Relaxed structures: Ge2SiN4

Shear strain was applied to Ge2SiN4 between [001] and [010]. The strain is the decrease of the right angle between them, in hundredths of a radian. Indices refer to the conventional cell of the ordered crystal (Pm). On the hexagonal axes of the simpler crystal in which Si and Ge aren't told apart, [001] is of the type <11-20> and [010] is of the type <0001>. Only the atoms relaxed in the strained cells.

Ge2SiN4 (Pm), +1.2% shear strain between [001] and [010], relaxed in PBEsol:
14
Lattice="-3.95 -0.0237 -6.8501 0.0181 3.0242 0 7.9126 0.0475 0" pbc="T T T"
N 1.419 1.534 -6.588
Si 1.404 0.022 -5.664
Ge -1.617 3.005 -5.205
N 2.837 0.028 -4.682
N -2.498 1.497 -4.703
N 0.074 0.004 -4.546
Ge 3.686 1.537 -4.09
Si 0.283 3.021 -2.818
N 1.057 1.505 -2.354
N 3.968 1.537 -2.283
N 6.601 0.04 -2.06
Ge 5.673 1.556 -1.588
Ge 2.503 1.514 -1.189
N 2.464 3.026 -0.182

Ge2SiN4 (Pm), +2.4% shear strain between [001] and [010], relaxed in PBEsol:
14
Lattice="-3.95 -0.0474 -6.8501 0.0363 3.0242 0 7.9126 0.0949 0" pbc="T T T"
N 1.429 1.556 -6.589
Si 1.405 0.044 -5.664
Ge -1.598 2.985 -5.205
N 2.838 0.057 -4.682
N -2.488 1.482 -4.702
N 0.075 0.009 -4.546
Ge 3.696 1.562 -4.089
Si 0.301 3.018 -2.818
N 1.066 1.498 -2.354
N 3.976 1.555 -2.282
N 6.601 0.08 -2.06
Ge 5.682 1.6 -1.588
Ge 2.511 1.515 -1.189
N 2.481 3.029 -0.181

Ge2SiN4 (Pm), +3.6% shear strain between [001] and [010], relaxed in PBEsol:
14
Lattice="-3.95 -0.0711 -6.8501 0.0544 3.0242 0 7.9126 0.1424 0" pbc="T T T"
N 1.439 1.578 -6.589
Si 1.406 0.066 -5.665
Ge -1.579 2.966 -5.204
N 2.839 0.086 -4.683
N -2.478 1.467 -4.7
N 0.076 0.013 -4.546
Ge 3.705 1.587 -4.089
Si 0.319 3.014 -2.818
N 1.074 1.491 -2.354
N 3.984 1.576 -2.282
N 6.601 0.119 -2.061
Ge 5.691 1.644 -1.589
Ge 2.519 1.517 -1.188
N 2.495 3.031 -0.181
